Relaxed structures: ScAgS2

In ScAgS2, every S atom was replaced by O, Se or Te. Each began in the structure of ScAgS2, and the atoms and the lattice relaxed within its symmetry.

ScAgS2 (P3m1), relaxed in MS-PBEl (VASP):
{"group": "P3m1", "cell": {"a": 3.823, "c": 6.742}, "sites": [["Ag", "1a", 0, 0, 0.9799], ["S", "1a", 0, 0, 0.6194], ["S", "1c", "2/3", "1/3", 0.2027], ["Sc", "1b", "1/3", "2/3", 0.4218]]}

ScAgO2 (P3m1), unstable to distortion according to a learned potential, relaxed in HSE06 (our DFT code):
{"group": "P3m1", "cell": {"a": 3.19, "c": 5.97}, "sites": [["Ag", "1a", 0, 0, 0.9556], ["O", "1a", 0, 0, 0.5937], ["O", "1c", "2/3", "1/3", 0.2454], ["Sc", "1b", "1/3", "2/3", 0.429]]}

ScAgO2 (P3m1), unstable to distortion according to a learned potential, relaxed in PBEsol (our DFT code):
{"group": "P3m1", "cell": {"a": 3.168, "c": 5.912}, "sites": [["Ag", "1a", 0, 0, 0.9553], ["O", "1a", 0, 0, 0.5954], ["O", "1c", "2/3", "1/3", 0.2442], ["Sc", "1b", "1/3", "2/3", 0.4289]]}

ScAgO2 (P3m1), unstable to distortion according to a learned potential, relaxed in r2SCAN (our DFT code):
{"group": "P3m1", "cell": {"a": 3.181, "c": 5.981}, "sites": [["Ag", "1a", 0, 0, 0.9552], ["O", "1a", 0, 0, 0.5948], ["O", "1c", "2/3", "1/3", 0.2447], ["Sc", "1b", "1/3", "2/3", 0.4291]]}

ScAgO2 (P3m1), unstable to distortion according to a learned potential, relaxed in MS-PBEl (VASP):
{"group": "P3m1", "cell": {"a": 3.223, "c": 6.027}, "sites": [["Ag", "1a", 0, 0, 0.9534], ["O", "1a", 0, 0, 0.5951], ["O", "1c", "2/3", "1/3", 0.2465], ["Sc", "1b", "1/3", "2/3", 0.4288]]}

ScAgSe2 (P3m1), relaxed in MS-PBEl (VASP):
{"group": "P3m1", "cell": {"a": 3.997, "c": 7.003}, "sites": [["Ag", "1a", 0, 0, 0.9858], ["Sc", "1b", "1/3", "2/3", 0.4198], ["Se", "1a", 0, 0, 0.6219], ["Se", "1c", "2/3", "1/3", 0.1963]]}

ScAgTe2 (P3m1), relaxed in HSE06 (our DFT code):
{"group": "P3m1", "cell": {"a": 4.256, "c": 7.48}, "sites": [["Ag", "1a", 0, 0, 0.9892], ["Sc", "1b", "1/3", "2/3", 0.4183], ["Te", "1a", 0, 0, 0.6254], ["Te", "1c", "2/3", "1/3", 0.1909]]}

ScAgTe2 (P3m1), relaxed in PBEsol (our DFT code):
{"group": "P3m1", "cell": {"a": 4.229, "c": 7.233}, "sites": [["Ag", "1a", 0, 0, 0.9984], ["Sc", "1b", "1/3", "2/3", 0.4149], ["Te", "1a", 0, 0, 0.628], ["Te", "1c", "2/3", "1/3", 0.1826]]}

ScAgTe2 (P3m1), relaxed in MS-PBEl (VASP):
{"group": "P3m1", "cell": {"a": 4.3, "c": 7.32}, "sites": [["Ag", "1a", 0, 0, 0.998], ["Sc", "1b", "1/3", "2/3", 0.416], ["Te", "1a", 0, 0, 0.6286], ["Te", "1c", "2/3", "1/3", 0.1812]]}

ScAgSe2 (P3m1), held on the lattice of ScAgS2, relaxed in HSE06 (our DFT code):
{"group": "P3m1", "cell": {"a": 3.784, "c": 6.778}, "sites": [["Ag", "1a", 0, 0, 0.9839], ["Sc", "1b", "1/3", "2/3", 0.419], ["Se", "1a", 0, 0, 0.625], ["Se", "1c", "2/3", "1/3", 0.1959]]}

ScAgSe2 (P3m1), held on the lattice of ScAgS2, relaxed in PBEsol (our DFT code):
{"group": "P3m1", "cell": {"a": 3.758, "c": 6.559}, "sites": [["Ag", "1a", 0, 0, 0.9909], ["Sc", "1b", "1/3", "2/3", 0.4157], ["Se", "1a", 0, 0, 0.6263], ["Se", "1c", "2/3", "1/3", 0.1908]]}

ScAgSe2 (P3m1), held on the lattice of ScAgS2, relaxed in MS-PBEl (VASP):
{"group": "P3m1", "cell": {"a": 3.823, "c": 6.742}, "sites": [["Ag", "1a", 0, 0, 0.9879], ["Sc", "1b", "1/3", "2/3", 0.4176], ["Se", "1a", 0, 0, 0.6271], ["Se", "1c", "2/3", "1/3", 0.1912]]}
